Relaxed structures: Au4InSn2Sb

In Au4InSn2Sb, every Au atom was replaced by Cu, Pd or Ag. Each began in the structure of Au4InSn2Sb, and the atoms and the lattice relaxed within its symmetry.

Au4InSn2Sb (I4/mmm), unstable to distortion according to a learned potential, relaxed in PBEsol (our DFT code):
{"group": "I4/mmm", "cell": {"a": 5.648, "c": 11.264}, "sites": [["Au", "4c", 0, 0.5, 0], ["Au", "4e", 0, 0, 0.2465], ["In", "2a", 0, 0, 0], ["Sb", "2b", 0, 0, 0.5], ["Sn", "4d", 0, 0.5, 0.25]]}

Au4InSn2Sb (I4/mmm), unstable to distortion according to a learned potential, relaxed in rVV10 (VASP):
{"group": "I4/mmm", "cell": {"a": 5.837, "c": 11.635}, "sites": [["Au", "4c", 0, 0.5, 0], ["Au", "4e", 0, 0, 0.2471], ["In", "2a", 0, 0, 0], ["Sb", "2b", 0, 0, 0.5], ["Sn", "4d", 0, 0.5, 0.25]]}

Au4InSn2Sb (I4/mmm), unstable to distortion according to a learned potential, relaxed in vdW-DF2 (VASP):
{"group": "I4/mmm", "cell": {"a": 6.042, "c": 12.048}, "sites": [["Au", "4c", 0, 0.5, 0], ["Au", "4e", 0, 0, 0.2496], ["In", "2a", 0, 0, 0], ["Sb", "2b", 0, 0, 0.5], ["Sn", "4d", 0, 0.5, 0.25]]}

Au4InSn2Sb (I4/mmm), unstable to distortion according to a learned potential, relaxed in r2SCAN+rVV10 (our DFT code):
{"group": "I4/mmm", "cell": {"a": 5.66, "c": 11.28}, "sites": [["Au", "4c", 0, 0.5, 0], ["Au", "4e", 0, 0, 0.2457], ["In", "2a", 0, 0, 0], ["Sb", "2b", 0, 0, 0.5], ["Sn", "4d", 0, 0.5, 0.25]]}

Au4InSn2Sb (I4/mmm), unstable to distortion according to a learned potential, relaxed in HSE06 (our DFT code):
{"group": "I4/mmm", "cell": {"a": 5.678, "c": 11.464}, "sites": [["Au", "4c", 0, 0.5, 0], ["Au", "4e", 0, 0, 0.247], ["In", "2a", 0, 0, 0], ["Sb", "2b", 0, 0, 0.5], ["Sn", "4d", 0, 0.5, 0.25]]}

Cu4InSn2Sb (I4/mmm), unstable to distortion according to a learned potential, relaxed in PBEsol (our DFT code):
{"group": "I4/mmm", "cell": {"a": 5.348, "c": 10.67}, "sites": [["Cu", "4c", 0, 0.5, 0], ["Cu", "4e", 0, 0, 0.249], ["In", "2a", 0, 0, 0], ["Sb", "2b", 0, 0, 0.5], ["Sn", "4d", 0, 0.5, 0.25]]}

Cu4InSn2Sb (I4/mmm), unstable to distortion according to a learned potential, relaxed in vdW-DF2 (VASP):
{"group": "I4/mmm", "cell": {"a": 5.695, "c": 11.438}, "sites": [["Cu", "4c", 0, 0.5, 0], ["Cu", "4e", 0, 0, 0.2517], ["In", "2a", 0, 0, 0], ["Sb", "2b", 0, 0, 0.5], ["Sn", "4d", 0, 0.5, 0.25]]}

Cu4InSn2Sb (I4/mmm), unstable to distortion according to a learned potential, relaxed in r2SCAN+rVV10 (our DFT code):
{"group": "I4/mmm", "cell": {"a": 5.364, "c": 10.696}, "sites": [["Cu", "4c", 0, 0.5, 0], ["Cu", "4e", 0, 0, 0.2483], ["In", "2a", 0, 0, 0], ["Sb", "2b", 0, 0, 0.5], ["Sn", "4d", 0, 0.5, 0.25]]}

Cu4InSn2Sb (I4/mmm), unstable to distortion according to a learned potential, relaxed in HSE06 (our DFT code):
{"group": "I4/mmm", "cell": {"a": 5.402, "c": 10.966}, "sites": [["Cu", "4c", 0, 0.5, 0], ["Cu", "4e", 0, 0, 0.2507], ["In", "2a", 0, 0, 0], ["Sb", "2b", 0, 0, 0.5], ["Sn", "4d", 0, 0.5, 0.25]]}

Pd4InSn2Sb (I4/mmm), unstable to distortion according to a learned potential, relaxed in PBEsol (our DFT code):
{"group": "I4/mmm", "cell": {"a": 5.44, "c": 10.905}, "sites": [["In", "2a", 0, 0, 0], ["Pd", "4c", 0, 0.5, 0], ["Pd", "4e", 0, 0, 0.2476], ["Sb", "2b", 0, 0, 0.5], ["Sn", "4d", 0, 0.5, 0.25]]}

Pd4InSn2Sb (I4/mmm), unstable to distortion according to a learned potential, relaxed in vdW-DF2 (VASP):
{"group": "I4/mmm", "cell": {"a": 5.758, "c": 11.541}, "sites": [["In", "2a", 0, 0, 0], ["Pd", "4c", 0, 0.5, 0], ["Pd", "4e", 0, 0, 0.2493], ["Sb", "2b", 0, 0, 0.5], ["Sn", "4d", 0, 0.5, 0.25]]}

Pd4InSn2Sb (I4/mmm), unstable to distortion according to a learned potential, relaxed in r2SCAN+rVV10 (our DFT code):
{"group": "I4/mmm", "cell": {"a": 5.455, "c": 10.944}, "sites": [["In", "2a", 0, 0, 0], ["Pd", "4c", 0, 0.5, 0], ["Pd", "4e", 0, 0, 0.2466], ["Sb", "2b", 0, 0, 0.5], ["Sn", "4d", 0, 0.5, 0.25]]}

Pd4InSn2Sb (I4/mmm), unstable to distortion according to a learned potential, relaxed in HSE06 (our DFT code):
{"group": "I4/mmm", "cell": {"a": 5.452, "c": 11.097}, "sites": [["In", "2a", 0, 0, 0], ["Pd", "4c", 0, 0.5, 0], ["Pd", "4e", 0, 0, 0.2463], ["Sb", "2b", 0, 0, 0.5], ["Sn", "4d", 0, 0.5, 0.25]]}

Ag4InSn2Sb (I4/mmm), unstable to distortion according to a learned potential, relaxed in rVV10 (VASP):
{"group": "I4/mmm", "cell": {"a": 5.855, "c": 11.712}, "sites": [["Ag", "4c", 0, 0.5, 0], ["Ag", "4e", 0, 0, 0.2469], ["In", "2a", 0, 0, 0], ["Sb", "2b", 0, 0, 0.5], ["Sn", "4d", 0, 0.5, 0.25]]}

Ag4InSn2Sb (I4/mmm), unstable to distortion according to a learned potential, relaxed in vdW-DF2 (VASP):
{"group": "I4/mmm", "cell": {"a": 6.063, "c": 12.195}, "sites": [["Ag", "4c", 0, 0.5, 0], ["Ag", "4e", 0, 0, 0.2498], ["In", "2a", 0, 0, 0], ["Sb", "2b", 0, 0, 0.5], ["Sn", "4d", 0, 0.5, 0.25]]}

Ag4InSn2Sb (I4/mmm), unstable to distortion according to a learned potential, relaxed in r2SCAN+rVV10 (our DFT code):
{"group": "I4/mmm", "cell": {"a": 5.704, "c": 11.386}, "sites": [["Ag", "4c", 0, 0.5, 0], ["Ag", "4e", 0, 0, 0.2452], ["In", "2a", 0, 0, 0], ["Sb", "2b", 0, 0, 0.5], ["Sn", "4d", 0, 0.5, 0.25]]}

Ag4InSn2Sb (I4/mmm), unstable to distortion according to a learned potential, relaxed in HSE06 (our DFT code):
{"group": "I4/mmm", "cell": {"a": 5.752, "c": 11.583}, "sites": [["Ag", "4c", 0, 0.5, 0], ["Ag", "4e", 0, 0, 0.2475], ["In", "2a", 0, 0, 0], ["Sb", "2b", 0, 0, 0.5], ["Sn", "4d", 0, 0.5, 0.25]]}

Pd4InSn2Sb (I4/mmm), held on the lattice of Au4InSn2Sb, relaxed in r2SCAN (our DFT code):
{"group": "I4/mmm", "cell": {"a": 5.696, "c": 11.346}, "sites": [["In", "2a", 0, 0, 0], ["Pd", "4c", 0, 0.5, 0], ["Pd", "4e", 0, 0, 0.2483], ["Sb", "2b", 0, 0, 0.5], ["Sn", "4d", 0, 0.5, 0.25]]}

Pd4InSn2Sb (I4/mmm), held on the lattice of Au4InSn2Sb, relaxed in PBEsol (our DFT code):
{"group": "I4/mmm", "cell": {"a": 5.648, "c": 11.264}, "sites": [["In", "2a", 0, 0, 0], ["Pd", "4c", 0, 0.5, 0], ["Pd", "4e", 0, 0, 0.2497], ["Sb", "2b", 0, 0, 0.5], ["Sn", "4d", 0, 0.5, 0.25]]}

Pd4InSn2Sb (I4/mmm), held on the lattice of Au4InSn2Sb, relaxed in vdW-DF2 (VASP):
{"group": "I4/mmm", "cell": {"a": 6.042, "c": 12.05}, "sites": [["In", "2a", 0, 0, 0], ["Pd", "4c", 0, 0.5, 0], ["Pd", "4e", 0, 0, 0.2604], ["Sb", "2b", 0, 0, 0.5], ["Sn", "4d", 0, 0.5, 0.25]]}

Pd4InSn2Sb (I4/mmm), held on the lattice of Au4InSn2Sb, relaxed in r2SCAN+rVV10 (our DFT code):
{"group": "I4/mmm", "cell": {"a": 5.66, "c": 11.279}, "sites": [["In", "2a", 0, 0, 0], ["Pd", "4c", 0, 0.5, 0], ["Pd", "4e", 0, 0, 0.2479], ["Sb", "2b", 0, 0, 0.5], ["Sn", "4d", 0, 0.5, 0.25]]}

Pd4InSn2Sb (I4/mmm), held on the lattice of Au4InSn2Sb, relaxed in HSE06 (our DFT code):
{"group": "I4/mmm", "cell": {"a": 5.678, "c": 11.465}, "sites": [["In", "2a", 0, 0, 0], ["Pd", "4c", 0, 0.5, 0], ["Pd", "4e", 0, 0, 0.2489], ["Sb", "2b", 0, 0, 0.5], ["Sn", "4d", 0, 0.5, 0.25]]}
